Relaxed structures: Cu2CdSnSe3Te

In Cu2CdSnSe3Te, one Sn atom in 5 was replaced by Nb or Bi. All runs used one cell of 40 atoms, in which the atoms and the lattice relaxed.

Cu2CdSnSe3Te (P1), relaxed in r2SCAN (our DFT code):
40
Lattice="-8.3824 4.2024 5.8578 -4.1641 -8.4004 5.8567 4.2653 8.401 5.8566" pbc="T T T"
Sn -2.17 0 2.842
Se -4.169 0.001 4.496
Se 0.047 4.201 4.496
Te 0.003 0.001 4.559
Cu -4.151 -6.409 5.865
Cu -4.151 -1.989 5.866
Cu -4.152 1.992 5.866
Cu 0.064 2.211 5.865
Cu 0.063 6.192 5.866
Se -6.262 -6.359 7.084
Se -2.046 -2.159 7.084
Se -6.262 -2.041 7.085
Se -6.263 2.042 7.085
Se -2.047 2.159 7.084
Se -2.048 6.242 7.084
Se -6.263 6.361 7.085
Se 2.169 6.359 7.084
Cd -6.183 -4.2 8.66
Sn -2.119 -4.2 8.698
Sn -6.335 0.001 8.699
Cd -1.968 0 8.66
Cd -6.185 4.202 8.66
Sn -2.12 4.201 8.698
Cd -1.969 8.402 8.66
Te -8.378 -4.198 10.416
Se -8.334 0.002 10.353
Te -4.163 0.002 10.416
Se -4.119 4.202 10.353
Te 0.052 4.202 10.415
Te -4.164 8.403 10.416
Cu -8.317 -1.988 11.723
Cu -8.317 1.993 11.723
Cu -4.101 2.212 11.723
Cu -4.102 6.193 11.723
Cu -4.103 10.614 11.723
Se -6.212 2.16 12.941
Se -6.213 6.243 12.942
Cd -6.135 8.403 14.517
Sn -6.286 4.202 14.556
Se -8.284 4.203 16.21

Cu2CdSnSe3Te (P1), relaxed in PBEsol (our DFT code):
40
Lattice="-8.3011 4.1757 5.8157 -4.1255 -8.3491 5.8136 4.2183 8.3482 5.8061" pbc="T T T"
Sn -2.156 0 2.82
Se -4.151 0 4.489
Te 0.015 0 4.543
Se 0.022 4.174 4.485
Cu -4.109 -6.372 5.82
Cu -4.11 -1.975 5.82
Cu -4.11 1.978 5.819
Cu 0.063 2.199 5.817
Cu 0.062 6.152 5.816
Se -6.197 -6.302 7.013
Se -2.025 -2.128 7.009
Se -6.198 -2.048 7.012
Se -6.199 2.047 7.012
Se -2.025 2.126 7.009
Se -2.026 6.221 7.009
Se -6.199 6.302 7.012
Se 2.148 6.3 7.005
Cd -6.13 -4.175 8.592
Sn -2.109 -4.175 8.63
Sn -6.283 0 8.633
Cd -1.957 -0.001 8.588
Cd -6.132 4.175 8.591
Sn -2.11 4.174 8.629
Cd -1.959 8.349 8.588
Se -8.278 0.001 10.302
Se 0.069 -0.001 10.296
Se -4.105 4.175 10.298
Te -8.285 -4.173 10.359
Te -4.112 0.001 10.356
Te 0.061 4.174 10.353
Te -4.113 8.35 10.355
Cu -8.237 -1.975 11.633
Cu -8.237 1.978 11.632
Cu -4.064 2.199 11.629
Cu -4.065 6.152 11.629
Cu -4.066 10.548 11.629
Se -6.152 2.126 12.822
Se -6.153 6.222 12.821
Sn -6.237 4.174 14.442
Cd -6.086 8.349 14.401

Cu2CdSnSe3Te (P1), relaxed in r2SCAN+rVV10 (our DFT code):
40
Lattice="-8.3372 4.1819 5.8225 -4.142 -8.361 5.822 4.2422 8.3609 5.8206" pbc="T T T"
Sn -2.162 0 2.826
Se -4.152 0.001 4.473
Te 0.003 0 4.534
Se 0.04 4.181 4.472
Cu -4.125 -6.381 5.832
Cu -4.126 -1.979 5.832
Cu -4.126 1.981 5.832
Cu 0.067 2.201 5.832
Cu 0.066 6.161 5.831
Se -6.227 -6.328 7.038
Se -2.034 -2.147 7.037
Se -6.227 -2.033 7.038
Se -6.228 2.034 7.038
Se -2.034 2.147 7.037
Se -2.035 6.214 7.037
Se -6.228 6.329 7.038
Se 2.158 6.327 7.037
Cd -6.152 -4.18 8.605
Sn -2.111 -4.181 8.647
Sn -6.305 0.001 8.647
Cd -1.959 0 8.604
Cd -6.153 4.181 8.605
Sn -2.112 4.181 8.647
Cd -1.96 8.362 8.604
Se -8.295 0.001 10.295
Se -4.103 4.181 10.294
Te -8.333 -4.179 10.357
Te -4.14 0.001 10.356
Te 0.053 4.181 10.355
Te -4.141 8.362 10.356
Cu -8.269 -1.978 11.654
Cu -8.27 1.981 11.654
Cu -4.076 2.202 11.654
Cu -4.077 6.162 11.653
Cu -4.078 10.563 11.653
Se -6.178 2.148 12.859
Se -6.178 6.215 12.859
Cd -6.103 8.362 14.426
Sn -6.255 4.181 14.469
Se -8.246 4.182 16.116

Cu2CdSnSe3Te (P1), relaxed in HSE06 (VASP):
40
Lattice="-8.4087 4.2073 5.8509 -4.1787 -8.4179 5.8531 4.2938 8.4199 5.8647" pbc="T T T"
Sn -2.155 0.001 2.845
Se -4.154 -0.002 4.444
Se 0.081 4.208 4.449
Te -0.003 -0.001 4.539
Cu -4.175 -6.429 5.861
Cu -4.174 -1.994 5.861
Cu -4.173 1.988 5.862
Cu 0.061 2.216 5.866
Cu 0.062 6.198 5.867
Se -6.29 -6.395 7.112
Se -2.055 -2.185 7.117
Se -6.289 -2.02 7.112
Se -6.288 2.023 7.113
Se -2.054 2.19 7.117
Se -2.053 6.233 7.118
Se -6.286 6.397 7.113
Se 2.181 6.4 7.122
Cd -6.2 -4.207 8.659
Sn -2.099 -4.206 8.703
Sn -6.331 0.001 8.7
Cd -1.965 0.003 8.664
Cd -6.198 4.211 8.66
Sn -2.097 4.211 8.705
Cd -1.963 8.421 8.666
Se -8.33 -0.002 10.298
Se -4.095 4.208 10.304
Te -8.415 -4.211 10.389
Te -4.18 -0.001 10.394
Te 0.055 4.209 10.399
Te -4.177 8.416 10.395
Cu -8.35 -1.994 11.716
Cu -8.349 1.988 11.717
Cu -4.115 2.216 11.721
Cu -4.114 6.198 11.722
Cu -4.112 10.634 11.722
Se -6.23 2.189 12.971
Se -6.229 6.233 12.973
Cd -6.139 8.421 14.52
Sn -6.273 4.211 14.559
Se -8.271 4.207 16.158

Cu2CdSnSe3Te (P1), relaxed in HSE12s (VASP):
40
Lattice="-8.4248 4.2057 5.8676 -4.1926 -8.4197 5.865 4.3052 8.4254 5.8798" pbc="T T T"
Sn -2.158 -0.001 2.852
Se -4.154 0 4.435
Se 0.092 4.213 4.44
Te -0.009 0.002 4.537
Cu -4.19 -6.432 5.876
Cu -4.188 -1.988 5.875
Cu -4.184 1.987 5.88
Cu 0.057 2.225 5.881
Cu 0.062 6.2 5.885
Se -6.31 -6.405 7.142
Se -2.065 -2.193 7.148
Se -6.305 -2.016 7.145
Se -6.303 2.014 7.146
Se -2.059 2.197 7.15
Se -6.298 6.403 7.149
Se -2.058 6.227 7.152
Se 2.186 6.41 7.155
Cd -6.214 -4.211 8.68
Sn -2.105 -4.208 8.722
Sn -6.344 -0.001 8.721
Cd -1.969 0.002 8.685
Cd -6.208 4.208 8.684
Sn -2.098 4.212 8.726
Cd -1.962 8.421 8.689
Se -8.34 -0.001 10.304
Se -4.094 4.212 10.309
Te -8.44 -4.211 10.4
Te -4.195 0.002 10.406
Te 0.051 4.215 10.411
Te -4.188 8.421 10.41
Cu -8.374 -1.989 11.744
Cu -8.37 1.986 11.749
Cu -4.129 2.224 11.75
Cu -4.124 6.199 11.754
Cu -4.122 10.643 11.754
Se -6.245 2.196 13.019
Se -6.244 6.226 13.021
Sn -6.284 4.211 14.595
Cd -6.148 8.42 14.558
Se -8.28 4.212 16.178

Nb substituting for Sn in Cu2CdSnSe3Te (P1), 1 in 5, spin-polarized, relaxed in r2SCAN (our DFT code):
40
Lattice="-8.37 4.2053 5.8211 -4.1584 -8.4083 5.8209 4.2619 8.4089 5.8225" pbc="T T T"
Sn -2.148 0.016 2.823
Se -4.14 -0.011 4.485
Te 0.021 0.016 4.542
Se 0.044 4.215 4.495
Cu -4.147 -6.398 5.813
Cu -4.152 -2.03 5.813
Cu -4.155 1.981 5.849
Cu 0.042 2.219 5.862
Cu 0.048 6.211 5.862
Se -6.251 -6.349 7.029
Se -2.055 -2.186 7.02
Se -6.258 -2.06 7.028
Se -6.264 2.037 7.057
Se -2.06 2.159 7.119
Se -2.054 6.249 7.123
Se 2.163 6.365 7.064
Nb -2.133 4.203 8.527
Cd -6.162 -4.204 8.611
Sn -2.127 -4.211 8.648
Cd -1.961 -0.058 8.62
Sn -6.325 -0.019 8.645
Cd -6.149 4.21 8.62
Cd -1.944 8.464 8.627
Se -3.994 4.217 10.184
Te -0.069 4.196 10.233
Se -8.312 -0.008 10.31
Te -4.16 8.408 10.35
Te -8.352 -4.213 10.369
Te -4.158 0.007 10.365
Cu -8.3 2.002 11.648
Cu -4.082 2.249 11.622
Cu -4.099 6.182 11.634
Cu -8.303 -2.001 11.671
Cu -4.105 10.619 11.658
Se -6.185 2.186 12.848
Se -10.43 -2.039 12.855
Se -6.196 6.254 12.865
Sn -6.256 4.216 14.47
Cd -6.13 8.408 14.469
Se -8.258 4.208 16.113

Nb substituting for Sn in Cu2CdSnSe3Te (P1), 1 in 5, spin-polarized, relaxed in PBEsol (our DFT code):
40
Lattice="-8.2728 4.1812 5.7896 -4.109 -8.3553 5.7875 4.2074 8.3563 5.787" pbc="T T T"
Sn -2.112 0.016 2.8
Se -4.103 -0.021 4.485
Te 0.053 0.028 4.547
Se 0.016 4.193 4.5
Cu -4.093 -6.36 5.778
Cu -4.101 -2.02 5.782
Cu -4.121 1.959 5.799
Cu 0.035 2.217 5.832
Cu 0.056 6.177 5.821
Se -6.169 -6.277 6.971
Se -6.181 -2.074 6.968
Se -2.025 -2.142 6.954
Se -6.194 2.061 6.999
Se 2.141 6.294 7.004
Se -2.049 2.163 7.069
Se -2.025 6.185 7.076
Nb -2.121 4.174 8.485
Cd -6.093 -4.173 8.564
Sn -2.11 -4.17 8.6
Cd -1.961 -0.055 8.566
Sn -6.268 -0.014 8.589
Cd -6.08 4.196 8.556
Cd -1.917 8.406 8.574
Se -3.93 4.197 10.146
Se 0.075 0.009 10.249
Te -0.085 4.169 10.172
Te -8.238 -4.189 10.334
Se -8.245 -0.016 10.293
Te -4.107 0.013 10.331
Te -4.092 8.354 10.306
Cu -8.207 -1.996 11.608
Cu -8.2 1.992 11.565
Cu -4.033 2.24 11.562
Cu -4.061 6.149 11.578
Cu -4.061 10.56 11.576
Se -10.307 -2.03 12.768
Se -6.112 2.14 12.751
Se -6.132 6.228 12.779
Sn -6.193 4.176 14.387
Cd -6.046 8.351 14.37

Nb substituting for Sn in Cu2CdSnSe3Te (P1), 1 in 5, spin-polarized, relaxed in r2SCAN+rVV10 (our DFT code):
40
Lattice="-8.3266 4.184 5.7865 -4.1367 -8.3656 5.7864 4.2407 8.3664 5.7892" pbc="T T T"
Sn -2.139 0.017 2.808
Se -4.124 -0.015 4.462
Te 0.024 0.018 4.519
Se 0.038 4.195 4.475
Cu -4.123 -6.366 5.78
Cu -4.13 -2.024 5.779
Cu -4.132 1.965 5.817
Cu 0.039 2.211 5.833
Cu 0.049 6.182 5.831
Se -6.218 -6.314 6.983
Se -2.044 -2.178 6.971
Se -6.226 -2.053 6.981
Se -6.232 2.028 7.013
Se 2.153 6.331 7.02
Se -2.051 2.136 7.072
Se -2.041 6.229 7.077
Nb -2.123 4.182 8.469
Cd -6.13 -4.182 8.559
Sn -2.118 -4.193 8.599
Cd -1.949 -0.066 8.564
Sn -6.291 -0.021 8.596
Cd -6.115 4.187 8.568
Cd -1.932 8.429 8.573
Se -3.974 4.199 10.126
Te -0.068 4.172 10.175
Te -8.306 -4.193 10.313
Se -8.271 -0.01 10.255
Te -4.131 0.01 10.307
Te -4.135 8.366 10.292
Cu -8.254 -1.991 11.607
Cu -8.253 1.99 11.581
Cu -4.059 2.245 11.554
Cu -4.079 6.148 11.568
Cu -4.082 10.568 11.593
Se -10.375 -2.033 12.775
Se -6.151 2.178 12.766
Se -6.164 6.229 12.786
Sn -6.223 4.199 14.387
Cd -6.096 8.367 14.385
Se -8.22 4.187 16.021

Bi substituting for Sn in Cu2CdSnSe3Te (P1), 1 in 5, relaxed in r2SCAN (our DFT code):
40
Lattice="-8.3937 4.2218 5.9368 -4.186 -8.4432 5.9154 4.2275 8.4428 5.8712" pbc="T T T"
Sn -2.189 -0.01 2.869
Se -4.198 -0.042 4.522
Se 0.053 4.221 4.517
Cu 0.068 2.185 5.824
Cu 0.083 6.27 5.818
Cu -4.166 -6.452 5.943
Cu -4.194 -2.015 5.929
Cu -4.156 1.957 5.886
Se -2.022 1.98 6.991
Se -2.015 6.452 6.992
Se -2.079 -2.206 7.148
Se 2.146 6.396 7.109
Se -6.283 -6.394 7.188
Se -6.284 -2.04 7.195
Se -6.244 2.054 7.158
Se -6.243 6.354 7.169
Cd -1.969 -0.024 8.687
Bi -2.301 4.217 8.68
Cd 2.121 4.27 8.74
Cd -2.037 8.435 8.713
Sn -2.14 -4.255 8.754
Cd -6.217 -4.219 8.756
Sn -6.355 0.02 8.793
Cd -6.154 4.202 8.779
Se -8.378 0.027 10.429
Te -8.396 -4.228 10.539
Te -4.147 0.064 10.468
Te -8.383 4.177 10.48
Te -0.025 4.208 10.527
Te -4.194 8.443 10.525
Se -4.286 4.244 10.66
Cu -8.341 -1.973 11.8
Cu -8.38 1.995 11.838
Cu -4.131 10.663 11.826
Cu -4.195 2.206 11.893
Cu -4.194 6.276 11.902
Se -6.31 2.18 13.112
Se -6.303 6.322 13.113
Sn -6.353 4.247 14.697
Se -8.34 4.218 16.378

Bi substituting for Sn in Cu2CdSnSe3Te (P1), 1 in 5, relaxed in PBEsol (our DFT code):
40
Lattice="-8.3077 4.1894 5.8824 -4.141 -8.3805 5.8656 4.1912 8.379 5.8266" pbc="T T T"
Sn -2.167 -0.008 2.845
Se -4.174 -0.04 4.511
Se 0.031 4.19 4.505
Cu -4.12 1.945 5.833
Cu 0.073 2.176 5.781
Cu 0.088 6.21 5.78
Cu -4.117 -6.41 5.896
Cu -4.14 -1.993 5.884
Se -2.004 1.961 6.922
Se -1.997 6.403 6.925
Se 2.133 6.328 7.035
Se -6.21 -6.326 7.103
Se -2.049 -2.16 7.071
Se -6.212 -2.047 7.109
Se -6.179 2.055 7.075
Se -6.175 6.289 7.081
Cd -1.95 -0.02 8.627
Bi -2.261 4.182 8.614
Cd -2.009 8.371 8.644
Cd -6.151 -4.189 8.679
Sn -2.12 -4.219 8.679
Sn -6.294 0.016 8.717
Cd -6.089 4.171 8.692
Cd 2.11 4.233 8.667
Se -8.314 0.025 10.368
Se 0.042 -0.005 10.38
Te -4.094 0.053 10.408
Te -8.276 4.15 10.41
Te -8.296 -4.198 10.463
Te -0.001 4.176 10.466
Te -4.136 8.381 10.452
Se -4.241 4.209 10.574
Cu -8.257 -1.961 11.695
Cu -8.284 1.981 11.737
Cu -4.082 10.585 11.727
Cu -4.135 2.188 11.792
Cu -4.134 6.227 11.796
Se -6.23 2.137 12.975
Se -6.224 6.291 12.973
Sn -6.284 4.212 14.567

Bi substituting for Sn in Cu2CdSnSe3Te (P1), 1 in 5, relaxed in r2SCAN+rVV10 (our DFT code):
40
Lattice="-8.3525 4.1993 5.9115 -4.1669 -8.3964 5.8867 4.1991 8.3961 5.8365" pbc="T T T"
Sn -2.182 -0.009 2.858
Se -4.183 -0.043 4.504
Se 0.047 4.199 4.493
Cu 0.075 2.174 5.787
Cu 0.092 6.235 5.781
Cu -4.146 -6.417 5.915
Cu -4.177 -2.003 5.9
Cu -4.132 1.943 5.859
Se -2.003 1.97 6.949
Se -1.996 6.414 6.948
Se -2.075 -2.194 7.103
Se -6.206 2.046 7.121
Se -6.21 6.318 7.126
Se 2.137 6.36 7.066
Se -6.249 -6.356 7.152
Se -6.251 -2.028 7.16
Cd -1.967 -0.026 8.638
Bi -2.323 4.193 8.627
Cd -6.192 -4.195 8.71
Sn -2.136 -4.232 8.707
Cd -6.126 4.181 8.732
Cd 2.086 4.252 8.694
Cd -2.039 8.382 8.669
Sn -6.332 0.022 8.755
Se -8.351 0.027 10.382
Te -4.128 0.069 10.418
Te -8.339 4.153 10.433
Te -8.353 -4.206 10.493
Te -0.055 4.184 10.467
Te -4.178 8.398 10.477
Se -4.282 4.224 10.622
Cu -8.298 -1.96 11.743
Cu -8.343 1.981 11.784
Cu -4.182 2.195 11.844
Cu -4.11 10.609 11.77
Cu -4.18 6.247 11.853
Se -6.287 2.162 13.047
Se -6.277 6.294 13.05
Sn -6.332 4.224 14.625
Se -8.312 4.195 16.299

Bi substituting for Sn in Cu2CdSnSe3Te (P1), 1 in 5, relaxed in HSE06 (VASP):
40
Lattice="-8.4373 4.2252 5.9463 -4.2061 -8.4398 5.9199 4.2522 8.4454 5.8874" pbc="T T T"
Sn -2.194 -0.011 2.875
Se -4.202 -0.042 4.476
Te -0.015 -0.046 4.534
Se 0.074 4.22 4.476
Cu 0.073 2.185 5.841
Cu 0.079 6.273 5.824
Cu -4.217 -2.008 5.942
Cu -4.168 1.955 5.893
Cu -4.187 -6.448 5.961
Se -2.029 1.981 7.027
Se -2.025 6.471 7.028
Se 2.15 6.422 7.148
Se -6.322 -6.408 7.222
Se -2.092 -2.235 7.189
Se -6.319 -2.022 7.232
Se -6.278 2.033 7.19
Se -6.275 6.37 7.218
Cd -1.979 -0.03 8.7
Bi -2.289 4.224 8.691
Cd -2.055 8.455 8.734
Sn -2.136 -4.261 8.773
Cd -6.256 -4.219 8.776
Sn -6.369 0.022 8.806
Cd -6.209 4.192 8.805
Cd 2.14 4.28 8.765
Se -8.39 0.038 10.391
Te -8.454 -4.216 10.536
Te -4.177 0.076 10.46
Te -0.017 4.216 10.527
Te -4.23 8.441 10.528
Se -4.301 4.249 10.625
Cu -8.374 -1.952 11.822
Cu -8.424 1.993 11.867
Cu -4.22 2.223 11.916
Cu -4.221 6.268 11.937
Cu -4.154 10.671 11.854
Se -6.344 2.224 13.162
Se -6.338 6.313 13.17
Sn -6.371 4.262 14.732
Se -8.358 4.231 16.361
